Relaxed structures: Zr5Si3

In Zr5Si3, one Zr atom in 20 (8-fold site) was replaced by Cr, Fe or Au. All runs used one cell of 32 atoms, in which the atoms and the lattice relaxed.

Cr substituting for Zr (8-fold site) in Zr5Si3 (P63/mcm), 1 in 20, relaxed in r2SCAN:
{"group": "P312", "cell": {"a": 7.946, "c": 11.031}, "sites": [["Cr", "1c", "1/3", "2/3", 0], ["Si", "6l", 0.0013, 0.3895, 0.3734], ["Si", "6l", 0.0076, 0.3977, 0.885], ["Zr", "1d", "1/3", "2/3", 0.5], ["Zr", "1e", "2/3", "1/3", 0], ["Zr", "1f", "2/3", "1/3", 0.5], ["Zr", "2h", "1/3", "2/3", 0.2411], ["Zr", "2i", "2/3", "1/3", 0.2481], ["Zr", "6l", 0.2528, 0.0012, 0.1243], ["Zr", "6l", 0.2547, 0, 0.6262]]}

Cr substituting for Zr (8-fold site) in Zr5Si3 (P63/mcm), 1 in 20, relaxed in PBEsol:
{"group": "P312", "cell": {"a": 7.883, "c": 10.91}, "sites": [["Cr", "1c", "1/3", "2/3", 0], ["Si", "6l", 0.0011, 0.3904, 0.3735], ["Si", "6l", 0.0083, 0.3995, 0.8855], ["Zr", "1d", "1/3", "2/3", 0.5], ["Zr", "1e", "2/3", "1/3", 0], ["Zr", "1f", "2/3", "1/3", 0.5], ["Zr", "2h", "1/3", "2/3", 0.2417], ["Zr", "2i", "2/3", "1/3", 0.2479], ["Zr", "6l", 0.0002, 0.2537, 0.6263], ["Zr", "6l", 0.2515, 0.0016, 0.1247]]}

Cr substituting for Zr (8-fold site) in Zr5Si3 (P63/mcm), 1 in 20, relaxed in r2SCAN+rVV10:
{"group": "P312", "cell": {"a": 7.93, "c": 10.999}, "sites": [["Cr", "1c", "1/3", "2/3", 0], ["Si", "6l", 0.0013, 0.3897, 0.3734], ["Si", "6l", 0.0077, 0.3981, 0.8851], ["Zr", "1d", "1/3", "2/3", 0.5], ["Zr", "1e", "2/3", "1/3", 0], ["Zr", "1f", "2/3", "1/3", 0.5], ["Zr", "2h", "1/3", "2/3", 0.2412], ["Zr", "2i", "2/3", "1/3", 0.2481], ["Zr", "6l", 0.2524, 0.0013, 0.1244], ["Zr", "6l", 0.2542, 0, 0.6262]]}

Cr substituting for Zr (8-fold site) in Zr5Si3 (P63/mcm), 1 in 20, relaxed in HSE06:
{"group": "P312", "cell": {"a": 7.918, "c": 11.004}, "sites": [["Cr", "1c", "1/3", "2/3", 0], ["Si", "6l", 0.0016, 0.3902, 0.3733], ["Si", "6l", 0.0064, 0.3965, 0.8837], ["Zr", "1d", "1/3", "2/3", 0.5], ["Zr", "1e", "2/3", "1/3", 0], ["Zr", "1f", "2/3", "1/3", 0.5], ["Zr", "2h", "1/3", "2/3", 0.2406], ["Zr", "2i", "2/3", "1/3", 0.2485], ["Zr", "6l", 0.2533, 0.0006, 0.124], ["Zr", "6l", 0.2544, 0.0003, 0.6259]]}

Fe substituting for Zr (8-fold site) in Zr5Si3 (P63/mcm), 1 in 20, spin-polarized, relaxed in r2SCAN:
{"group": "P312", "cell": {"a": 7.955, "c": 11.074}, "sites": [["Fe", "1c", "1/3", "2/3", 0], ["Si", "6l", 0.0011, 0.3895, 0.3741], ["Si", "6l", 0.0028, 0.3923, 0.8799], ["Zr", "1d", "1/3", "2/3", 0.5], ["Zr", "1e", "2/3", "1/3", 0], ["Zr", "1f", "2/3", "1/3", 0.5], ["Zr", "2h", "1/3", "2/3", 0.2436], ["Zr", "2i", "2/3", "1/3", 0.2493], ["Zr", "6l", 0, 0.2538, 0.6266], ["Zr", "6l", 0.0004, 0.2551, 0.1234]]}

Fe substituting for Zr (8-fold site) in Zr5Si3 (P63/mcm), 1 in 20, spin-polarized, relaxed in PBEsol:
{"group": "P312", "cell": {"a": 7.885, "c": 10.926}, "sites": [["Fe", "1c", "1/3", "2/3", 0], ["Si", "6l", 0.0015, 0.3909, 0.3737], ["Si", "6l", 0.0052, 0.3963, 0.8832], ["Zr", "1d", "1/3", "2/3", 0.5], ["Zr", "1e", "2/3", "1/3", 0], ["Zr", "1f", "2/3", "1/3", 0.5], ["Zr", "2h", "1/3", "2/3", 0.2423], ["Zr", "2i", "2/3", "1/3", 0.2488], ["Zr", "6l", 0.0002, 0.2529, 0.6268], ["Zr", "6l", 0.2522, 0.0004, 0.1242]]}

Fe substituting for Zr (8-fold site) in Zr5Si3 (P63/mcm), 1 in 20, spin-polarized, relaxed in r2SCAN+rVV10:
{"group": "P312", "cell": {"a": 7.939, "c": 11.042}, "sites": [["Fe", "1c", "1/3", "2/3", 0], ["Si", "6l", 0.0011, 0.3898, 0.3741], ["Si", "6l", 0.0032, 0.393, 0.8802], ["Zr", "1d", "1/3", "2/3", 0.5], ["Zr", "1e", "2/3", "1/3", 0], ["Zr", "1f", "2/3", "1/3", 0.5], ["Zr", "2h", "1/3", "2/3", 0.2437], ["Zr", "2i", "2/3", "1/3", 0.2493], ["Zr", "6l", 0, 0.2534, 0.6266], ["Zr", "6l", 0.0003, 0.2544, 0.1235]]}

Fe substituting for Zr (8-fold site) in Zr5Si3 (P63/mcm), 1 in 20, spin-polarized, relaxed in HSE06:
{"group": "P312", "cell": {"a": 7.929, "c": 11.069}, "sites": [["Fe", "1c", "1/3", "2/3", 0], ["Si", "6l", 0.0008, 0.3897, 0.3742], ["Si", "6l", 0.0016, 0.3917, 0.8784], ["Zr", "1d", "1/3", "2/3", 0.5], ["Zr", "1e", "2/3", "1/3", 0], ["Zr", "1f", "2/3", "1/3", 0.5], ["Zr", "2h", "1/3", "2/3", 0.2442], ["Zr", "2i", "2/3", "1/3", 0.2497], ["Zr", "6l", 0, 0.254, 0.6263], ["Zr", "6l", 0.0002, 0.2549, 0.1235]]}

Au substituting for Zr (8-fold site) in Zr5Si3 (P63/mcm), 1 in 20, relaxed in r2SCAN:
{"group": "P312", "cell": {"a": 7.978, "c": 11.136}, "sites": [["Au", "1c", "1/3", "2/3", 0], ["Si", "6l", 0.0015, 0.3898, 0.3751], ["Si", "6l", 0.3898, 0.006, 0.874], ["Zr", "1d", "1/3", "2/3", 0.5], ["Zr", "1e", "2/3", "1/3", 0], ["Zr", "1f", "2/3", "1/3", 0.5], ["Zr", "2h", "1/3", "2/3", 0.2485], ["Zr", "2i", "2/3", "1/3", 0.2514], ["Zr", "6l", 0.0001, 0.2528, 0.6268], ["Zr", "6l", 0.0021, 0.2584, 0.1229]]}

Au substituting for Zr (8-fold site) in Zr5Si3 (P63/mcm), 1 in 20, relaxed in PBEsol:
{"group": "P312", "cell": {"a": 7.912, "c": 11.016}, "sites": [["Au", "1c", "1/3", "2/3", 0], ["Si", "6l", 0.0013, 0.3908, 0.3751], ["Si", "6l", 0.3908, 0.0053, 0.8745], ["Zr", "1d", "1/3", "2/3", 0.5], ["Zr", "1e", "2/3", "1/3", 0], ["Zr", "1f", "2/3", "1/3", 0.5], ["Zr", "2h", "1/3", "2/3", 0.249], ["Zr", "2i", "2/3", "1/3", 0.2512], ["Zr", "6l", 0.0004, 0.2521, 0.6269], ["Zr", "6l", 0.002, 0.257, 0.1231]]}

Au substituting for Zr (8-fold site) in Zr5Si3 (P63/mcm), 1 in 20, relaxed in r2SCAN+rVV10:
{"group": "P312", "cell": {"a": 7.96, "c": 11.103}, "sites": [["Au", "1c", "1/3", "2/3", 0], ["Si", "6l", 0.0015, 0.3901, 0.3751], ["Si", "6l", 0.3901, 0.0057, 0.8742], ["Zr", "1d", "1/3", "2/3", 0.5], ["Zr", "1e", "2/3", "1/3", 0], ["Zr", "1f", "2/3", "1/3", 0.5], ["Zr", "2h", "1/3", "2/3", 0.2485], ["Zr", "2i", "2/3", "1/3", 0.2513], ["Zr", "6l", 0.0002, 0.2524, 0.6268], ["Zr", "6l", 0.002, 0.2577, 0.1229]]}

Au substituting for Zr (8-fold site) in Zr5Si3 (P63/mcm), 1 in 20, relaxed in HSE06:
{"group": "P312", "cell": {"a": 7.949, "c": 11.105}, "sites": [["Au", "1c", "1/3", "2/3", 0], ["Si", "6l", 0.0016, 0.3903, 0.3752], ["Si", "6l", 0.3906, 0.0059, 0.874], ["Zr", "1d", "1/3", "2/3", 0.5], ["Zr", "1e", "2/3", "1/3", 0], ["Zr", "1f", "2/3", "1/3", 0.5], ["Zr", "2h", "1/3", "2/3", 0.2487], ["Zr", "2i", "2/3", "1/3", 0.2514], ["Zr", "6l", 0.0017, 0.2574, 0.123], ["Zr", "6l", 0.2524, 0.0001, 0.6266]]}
